Computed properties of HfTaNbCu (F-43m)

This crystal was modelled from HfTaNbIr (F-43m) by replacing Ir by Cu.

How was it computed?
r2SCAN: meta-GGA DFT (our DFT code), gave the structure
HSE06: hybrid DFT (our DFT code), relaxed for itself

Computing times, on virtual CPUs of a shared AMD EPYC server
Method | k-points | One run
r2SCAN (our DFT code) | 11×11×11 | 44 s on 1 CPU
OFR2 (VASP) | 11×11×11 | not given
rSCAN (VASP) | 11×11×11 | not given
HSE06 (our DFT code) | 9×9×9 | 49 s on 6 CPUs
HSEsol+SOC (our DFT code) | 9×9×9 | 2.5 min on 16 CPUs
One run is the wall time to compute the 4-atom cell from scratch, at fixed geometry with those k-points, plus any analysis of its bands, orbitals and charges, which differs between methods.

The plasma energy is the unscreened one, from the bands' slopes on the Fermi surface, which was sampled on a fine grid of its own, and not on the k-mesh. It is not the plasmon's energy, which is shifted by transitions between bands. Among metals that have been measured, Drude fits to optical data mostly come within 10% of such values for simple and noble metals. They are up to about 40% lower for transition metals and their compounds, and lower still for strongly correlated ones. Spin-orbit coupling can matter with Hf and Ta: in tests on metals with 5d elements, it lowered the plasma energy by 5% typically and 17% at most. The resistivity is only the part that phonons cause in a perfect, ordered crystal, by the Boltzmann equation with harmonic phonons and no thermal expansion. In tests, half of 74 compounds measured 1.1 to 2 times r2SCAN's value, or 1.2 to 2.1 times PBEsol's, in part from their defects. A quarter measured more, carbides often several times as much, and a few about a third less than was computed. Spin-orbit coupling is left out, and can matter with Hf or Ta: in tests with Ta, W, Re, Ir and Pt, leaving it out put the resistivity 4 to 36% low. HSE06 tends to make a metal's bands too wide and its moments too large, so a GGA is often nearer to measurement.

What does the calculation predict?
Property | Method and value
Formation energy (eV/atom) | r2SCAN gives 0.111, HSE06 gives 0.165
Volume per atom (Å³) | r2SCAN gives 17.23, HSE06 gives 17.36
Resistivity from phonons at 300 K (mean over directions), in μΩ cm | r2SCAN gives 26.4
Drude plasma energy (mean over directions), in eV | r2SCAN gives 4.70

It has no band gap in r2SCAN. It has none in HSE06 or HSEsol+SOC either.

What is known of its stability?
At 0 K, r2SCAN finds no imaginary vibration in a supercell of 256 atoms. In r2SCAN it is unstable against its elements.

Where are the atoms?
Cubic, F-43m (No. 216), with a = 6.508 Å
Nb 4c (1/4, 1/4, 1/4)
Hf 4a (0, 0, 0)
Ta 4b (0, 0, 1/2)
Cu 4d (1/4, 1/4, 3/4)